Relaxed structures: Pb4SnS4Se

In Pb4SnS4Se, every Sn atom was replaced by Zn, Ge or Cd. Each began in the structure of Pb4SnS4Se, and the atoms and the lattice relaxed within its symmetry.

Pb4SnS4Se (R3m), relaxed in HSE06 (our DFT code):
{"group": "R3m", "cell": {"a": 4.226, "c": 51.808}, "sites": [["Pb", "3a", 0, 0, 0.0009], ["Pb", "3a", 0, 0, 0.2], ["Pb", "3a", 0, 0, 0.4006], ["Pb", "3a", 0, 0, 0.8003], ["S", "3a", 0, 0, 0.1005], ["S", "3a", 0, 0, 0.5003], ["S", "3a", 0, 0, 0.7008], ["S", "3a", 0, 0, 0.9002], ["Se", "3a", 0, 0, 0.2984], ["Sn", "3a", 0, 0, 0.5979]]}

Pb4SnS4Se (R3m), relaxed in PBEsol (our DFT code):
{"group": "R3m", "cell": {"a": 4.179, "c": 51.188}, "sites": [["Pb", "3a", 0, 0, 0.0009], ["Pb", "3a", 0, 0, 0.2], ["Pb", "3a", 0, 0, 0.4006], ["Pb", "3a", 0, 0, 0.8003], ["S", "3a", 0, 0, 0.1006], ["S", "3a", 0, 0, 0.5004], ["S", "3a", 0, 0, 0.7008], ["S", "3a", 0, 0, 0.9003], ["Se", "3a", 0, 0, 0.2983], ["Sn", "3a", 0, 0, 0.5978]]}

Pb4SnS4Se (R3m), relaxed in r2SCAN (our DFT code):
{"group": "R3m", "cell": {"a": 4.231, "c": 51.82}, "sites": [["Pb", "3a", 0, 0, 0.1997], ["Pb", "3a", 0, 0, 0.5994], ["Pb", "3a", 0, 0, 0.8], ["Pb", "3a", 0, 0, 0.9991], ["S", "3a", 0, 0, 0.0998], ["S", "3a", 0, 0, 0.2992], ["S", "3a", 0, 0, 0.4997], ["S", "3a", 0, 0, 0.8995], ["Se", "3a", 0, 0, 0.7016], ["Sn", "3a", 0, 0, 0.4021]]}

Pb4SnS4Se (R3m), relaxed in LDA (VASP):
{"group": "R3m", "cell": {"a": 4.143, "c": 50.736}, "sites": [["Pb", "3a", 0, 0, 0.001], ["Pb", "3a", 0, 0, 0.2], ["Pb", "3a", 0, 0, 0.4006], ["Pb", "3a", 0, 0, 0.8003], ["S", "3a", 0, 0, 0.1006], ["S", "3a", 0, 0, 0.5003], ["S", "3a", 0, 0, 0.7008], ["S", "3a", 0, 0, 0.9002], ["Se", "3a", 0, 0, 0.2983], ["Sn", "3a", 0, 0, 0.5978]]}

Pb4SnS4Se (R3m), relaxed in r2SCAN+rVV10 (our DFT code):
{"group": "R3m", "cell": {"a": 4.207, "c": 51.533}, "sites": [["Pb", "3a", 0, 0, 0.1996], ["Pb", "3a", 0, 0, 0.5994], ["Pb", "3a", 0, 0, 0.7999], ["Pb", "3a", 0, 0, 0.9991], ["S", "3a", 0, 0, 0.0998], ["S", "3a", 0, 0, 0.2993], ["S", "3a", 0, 0, 0.4997], ["S", "3a", 0, 0, 0.8995], ["Se", "3a", 0, 0, 0.7017], ["Sn", "3a", 0, 0, 0.4021]]}

Pb4ZnS4Se (R3m), unstable to distortion according to a learned potential, relaxed in r2SCAN+rVV10 (our DFT code):
{"group": "R3m", "cell": {"a": 4.092, "c": 50.952}, "sites": [["Pb", "3a", 0, 0, 0.2055], ["Pb", "3a", 0, 0, 0.4002], ["Pb", "3a", 0, 0, 0.8029], ["Pb", "3a", 0, 0, 0.9975], ["S", "3a", 0, 0, 0.0993], ["S", "3a", 0, 0, 0.5021], ["S", "3a", 0, 0, 0.6966], ["S", "3a", 0, 0, 0.905], ["Se", "3a", 0, 0, 0.2905], ["Zn", "3a", 0, 0, 0.6004]]}

Pb4ZnS4Se (R3m), unstable to distortion according to a learned potential, relaxed in LDA (CP2K):
{"group": "R3m", "cell": {"a": 4.013, "c": 49.594}, "sites": [["Pb", "3a", 0, 0, 0.2036], ["Pb", "3a", 0, 0, 0.3985], ["Pb", "3a", 0, 0, 0.8011], ["Pb", "3a", 0, 0, 0.9963], ["S", "3a", 0, 0, 0.1011], ["S", "3a", 0, 0, 0.5037], ["S", "3a", 0, 0, 0.6986], ["S", "3a", 0, 0, 0.9074], ["Se", "3a", 0, 0, 0.2926], ["Zn", "3a", 0, 0, 0.5971]]}

Pb4GeS4Se (R3m), unstable to distortion according to a learned potential, relaxed in r2SCAN (our DFT code):
{"group": "R3m", "cell": {"a": 4.163, "c": 51.962}, "sites": [["Ge", "3a", 0, 0, 0.5997], ["Pb", "3a", 0, 0, 0.0001], ["Pb", "3a", 0, 0, 0.2046], ["Pb", "3a", 0, 0, 0.4016], ["Pb", "3a", 0, 0, 0.803], ["S", "3a", 0, 0, 0.0987], ["S", "3a", 0, 0, 0.5002], ["S", "3a", 0, 0, 0.6973], ["S", "3a", 0, 0, 0.9016], ["Se", "3a", 0, 0, 0.2932]]}

Pb4GeS4Se (R3m), unstable to distortion according to a learned potential, relaxed in r2SCAN+rVV10 (our DFT code):
{"group": "R3m", "cell": {"a": 4.143, "c": 51.296}, "sites": [["Ge", "3a", 0, 0, 0.5991], ["Pb", "3a", 0, 0, 0.2039], ["Pb", "3a", 0, 0, 0.4009], ["Pb", "3a", 0, 0, 0.8024], ["Pb", "3a", 0, 0, 0.9994], ["S", "3a", 0, 0, 0.0994], ["S", "3a", 0, 0, 0.5009], ["S", "3a", 0, 0, 0.6979], ["S", "3a", 0, 0, 0.9024], ["Se", "3a", 0, 0, 0.2937]]}

Pb4GeS4Se (R3m), unstable to distortion according to a learned potential, relaxed in LDA (CP2K):
{"group": "R3m", "cell": {"a": 4.058, "c": 50.098}, "sites": [["Ge", "3a", 0, 0, 0.4013], ["Pb", "3a", 0, 0, 0.0006], ["Pb", "3a", 0, 0, 0.198], ["Pb", "3a", 0, 0, 0.5993], ["Pb", "3a", 0, 0, 0.7967], ["S", "3a", 0, 0, 0.0975], ["S", "3a", 0, 0, 0.3016], ["S", "3a", 0, 0, 0.499], ["S", "3a", 0, 0, 0.9003], ["Se", "3a", 0, 0, 0.7058]]}

Pb4CdS4Se (R3m), relaxed in LDA (VASP):
{"group": "R3m", "cell": {"a": 4.101, "c": 50.076}, "sites": [["Cd", "3a", 0, 0, 0.5979], ["Pb", "3a", 0, 0, 0.2024], ["Pb", "3a", 0, 0, 0.3997], ["Pb", "3a", 0, 0, 0.8011], ["Pb", "3a", 0, 0, 0.9984], ["S", "3a", 0, 0, 0.1006], ["S", "3a", 0, 0, 0.502], ["S", "3a", 0, 0, 0.6992], ["S", "3a", 0, 0, 0.9039], ["Se", "3a", 0, 0, 0.2948]]}

Pb4CdS4Se (R3m), relaxed in r2SCAN+rVV10 (our DFT code):
{"group": "R3m", "cell": {"a": 4.157, "c": 50.948}, "sites": [["Cd", "3a", 0, 0, 0.4021], ["Pb", "3a", 0, 0, 0.0016], ["Pb", "3a", 0, 0, 0.199], ["Pb", "3a", 0, 0, 0.6004], ["Pb", "3a", 0, 0, 0.7977], ["S", "3a", 0, 0, 0.0962], ["S", "3a", 0, 0, 0.3007], ["S", "3a", 0, 0, 0.498], ["S", "3a", 0, 0, 0.8994], ["Se", "3a", 0, 0, 0.705]]}

Pb4GeS4Se (R3m), held on the lattice of Pb4SnS4Se, relaxed in HSE06 (our DFT code):
{"group": "R3m", "cell": {"a": 4.226, "c": 51.798}, "sites": [["Ge", "3a", 0, 0, 0.6], ["Pb", "3a", 0, 0, 0.0006], ["Pb", "3a", 0, 0, 0.2049], ["Pb", "3a", 0, 0, 0.402], ["Pb", "3a", 0, 0, 0.8034], ["S", "3a", 0, 0, 0.0983], ["S", "3a", 0, 0, 0.4997], ["S", "3a", 0, 0, 0.6969], ["S", "3a", 0, 0, 0.9012], ["Se", "3a", 0, 0, 0.293]]}

Pb4GeS4Se (R3m), held on the lattice of Pb4SnS4Se, relaxed in PBEsol (our DFT code):
{"group": "R3m", "cell": {"a": 4.179, "c": 51.188}, "sites": [["Ge", "3a", 0, 0, 0.599], ["Pb", "3a", 0, 0, 0.204], ["Pb", "3a", 0, 0, 0.4009], ["Pb", "3a", 0, 0, 0.8024], ["Pb", "3a", 0, 0, 0.9995], ["S", "3a", 0, 0, 0.0994], ["S", "3a", 0, 0, 0.5008], ["S", "3a", 0, 0, 0.6979], ["S", "3a", 0, 0, 0.9024], ["Se", "3a", 0, 0, 0.2936]]}

Pb4GeS4Se (R3m), held on the lattice of Pb4SnS4Se, relaxed in r2SCAN (our DFT code):
{"group": "R3m", "cell": {"a": 4.231, "c": 51.828}, "sites": [["Ge", "3a", 0, 0, 0.3999], ["Pb", "3a", 0, 0, 0.1966], ["Pb", "3a", 0, 0, 0.598], ["Pb", "3a", 0, 0, 0.7951], ["Pb", "3a", 0, 0, 0.9994], ["S", "3a", 0, 0, 0.0989], ["S", "3a", 0, 0, 0.3031], ["S", "3a", 0, 0, 0.5003], ["S", "3a", 0, 0, 0.9017], ["Se", "3a", 0, 0, 0.707]]}

Pb4GeS4Se (R3m), held on the lattice of Pb4SnS4Se, relaxed in r2SCAN+rVV10 (our DFT code):
{"group": "R3m", "cell": {"a": 4.207, "c": 51.535}, "sites": [["Ge", "3a", 0, 0, 0.5997], ["Pb", "3a", 0, 0, 0.0001], ["Pb", "3a", 0, 0, 0.2044], ["Pb", "3a", 0, 0, 0.4015], ["Pb", "3a", 0, 0, 0.8029], ["S", "3a", 0, 0, 0.0988], ["S", "3a", 0, 0, 0.5002], ["S", "3a", 0, 0, 0.6974], ["S", "3a", 0, 0, 0.9016], ["Se", "3a", 0, 0, 0.2934]]}

Pb4GeS4Se (R3m), held on the lattice of Pb4SnS4Se, relaxed in LDA (CP2K):
{"group": "R3m", "cell": {"a": 4.119, "c": 50.451}, "sites": [["Ge", "3a", 0, 0, 0.4007], ["Pb", "3a", 0, 0, 0.1974], ["Pb", "3a", 0, 0, 0.5987], ["Pb", "3a", 0, 0, 0.7962], ["Pb", "3a", 0, 0, 0.9999], ["S", "3a", 0, 0, 0.0983], ["S", "3a", 0, 0, 0.3021], ["S", "3a", 0, 0, 0.4997], ["S", "3a", 0, 0, 0.9009], ["Se", "3a", 0, 0, 0.7062]]}
